Computed properties of In3Ga5Se4S4 (Pm)

The starting structure is that of GaSe (R3m), with 1/2 of the Se replaced by S and 3/8 of the Ga replaced by In in one ordered arrangement.

Method
r2SCAN+D3(BJ): meta-GGA DFT (our DFT code), gave the structure
HSE06+D3(BJ): hybrid DFT (our DFT code), at the r2SCAN+D3(BJ) geometry
rVV10: plane-wave DFT (our DFT code), relaxed for itself

Computing times, on virtual CPUs of a shared AMD EPYC server
Method | k-points | One run
r2SCAN+D3(BJ) (our DFT code) | 4×7×2 | 97 s on 2 CPUs
r2SCAN+D3(BJ) (VASP) | 4×7×2 | not given
rVV10 (our DFT code) | 4×7×2 | 2.1 min on 1 CPU
r2SCAN (our DFT code) | 4×7×2 | 55 s on 2 CPUs
HISS (our DFT code) | 3×5×2 | 2.9 min on 4 CPUs
HSE06+D3(BJ) (our DFT code) | 3×5×2 | 2.6 min on 4 CPUs
One run is the wall time to compute the 16-atom cell from scratch, at fixed geometry with those k-points, plus any analysis of its bands, orbitals and charges, which differs between methods. Semilocal runs correct the energies, forces and stresses of HISS (our DFT code) and HSE06+D3(BJ) (our DFT code) for a coarse k-mesh, and a single run's time leaves them out.

The formation energy's elemental references include the S8 molecule. The HSE06+D3(BJ) k-mesh is coarse, which can put its gap about 0.05 eV off.

Structure
The crystal is monoclinic (Pm). Its primitive cell in extended XYZ format, in Å:
16
Lattice="8.4069 0 -0.105 0 3.7564 0 -3.1208 0 12.7042" pbc="T T T"
S 4.041 0 7.955
S 1.243 1.878 5.857
S 5.661 0 1.395
S -0.749 1.878 12.172
Ga 4.084 0 12.333
Ga 4.84 1.878 9.156
Ga 1.179 0 0.249
Ga 6.284 1.878 2.69
Ga -1.195 1.878 9.893
Se 0.266 0 9.278
Se 4.547 1.878 4.408
Se 1.975 0 2.54
Se 3.214 1.878 11.01
In -0.173 0 6.698
In 0.409 1.878 3.459
In 5.56 0 5.92

Properties
Property | r2SCAN+D3(BJ) | HSE06+D3(BJ) | rVV10
Band gap (eV) | 1.36 | 1.77 | 0.41
Formation energy (eV/atom) | −0.722 | n/a | −0.596
Volume per atom (Å³) | 25.00 | n/a | 25.96
Bulk modulus (GPa) | n/a | n/a | 30
Harmonic-mean electron mass (m_e) | 0.213 | 0.215 | 0.097

In r2SCAN+D3(BJ) the gap is direct; the valence edge is mainly Se p and S p.

Stability
At 0 K, rVV10 finds no imaginary vibration at the zone centre.